Y3RuPb3Ge2 (P-62m)

Y3RuPb3Ge2 was derived from Y3RuGa3Ge2 (P-62m) by replacing Ga by Pb.

Our DFT code relaxed the cell in r2SCAN, with our DFT code's soft PAW datasets, plane waves to 500 eV, Gaussian smearing of 0.1 eV. A copy was also relaxed with the hybrid HSE06 (our DFT code), PBEsol (our DFT code) and the machine-learned potential PET-MAD-S 1.6.

Computing times, on virtual CPUs of a shared AMD EPYC server
Method | k-points | One run
r2SCAN (our DFT code) | 5×5×8 | 85 s on 1 CPU
r2SCAN (GPAW) | 5×5×8 | not given
PBEsol (our DFT code) | 5×5×8 | 47 s on 1 CPU
v2-sregTM (VASP) | 5×5×8 | not given
r2SCAN+SOC (our DFT code) | 5×5×8 | 2.2 min on 2 CPUs
HSE06 (our DFT code) | 5×5×8 | 2.4 min on 8 CPUs
PET-MAD-S 1.6 | n/a | 1.4 s on 1 CPU
One run is the wall time to compute the 9-atom cell from scratch, at fixed geometry with those k-points, plus any analysis of its bands, orbitals and charges, which differs between methods.

HSE06 tends to make a metal's bands too wide and its moments too large, so a GGA is often nearer to measurement. The density of states is a broadened average over interpolated bands, and can be 20% or more from the value at the Fermi level itself.

Formation energy (eV/atom): r2SCAN gives −0.513, HSE06 gives −0.534, PBEsol gives −0.470, PET-MAD-S 1.6 gives −0.543
Volume per atom (Å³): r2SCAN gives 23.79, HSE06 gives 23.61, PBEsol gives 23.08, PET-MAD-S 1.6 gives 23.64
Bulk modulus (GPa): PET-MAD-S 1.6 gives 76
Density of states at E_F (states/eV per atom): r2SCAN gives 0.46, HSE06 gives 0.39, PBEsol gives 0.49
Highest phonon at Γ (cm⁻¹): PBEsol gives 199, PET-MAD-S 1.6 gives 191

It has no band gap in r2SCAN. It has none in HSE06 either.

At 0 K, PBEsol finds almost no stiffness against one strain.

{"space_group": "P-62m (No. 189)", "abc_angstrom": [7.647, 7.647, 4.229], "angles": [90, 90, 120], "sites": [["Pb", "3g", 0, 0.2462, 0.5], ["Ge", "2d", 0.3333, 0.6667, 0.5], ["Y", "3f", 0, 0.5964, 0], ["Ru", "1a", 0, 0, 0]]}